Relaxed structures: BaCaGa4

In BaCaGa4, every Ca atom was replaced by Mg or Sr. Each began in the structure of BaCaGa4, and the atoms and the lattice relaxed within its symmetry.

BaCaGa4 (Pmmm), relaxed in PBE:
{"group": "Pmmm", "cell": {"a": 4.369, "b": 4.843, "c": 7.568}, "sites": [["Ba", "1d", 0.5, 0, 0.5], ["Ca", "1a", 0, 0, 0], ["Ga", "2r", 0, 0.5, 0.3268], ["Ga", "2t", 0.5, 0.5, 0.1625]]}

BaSrGa4 (Pmmm), held on the lattice of BaCaGa4, relaxed in PBE:
{"group": "Pmmm", "cell": {"a": 4.369, "b": 4.843, "c": 7.568}, "sites": [["Ba", "1d", 0.5, 0, 0.5], ["Ga", "2r", 0, 0.5, 0.3299], ["Ga", "2t", 0.5, 0.5, 0.1641], ["Sr", "1a", 0, 0, 0]]}
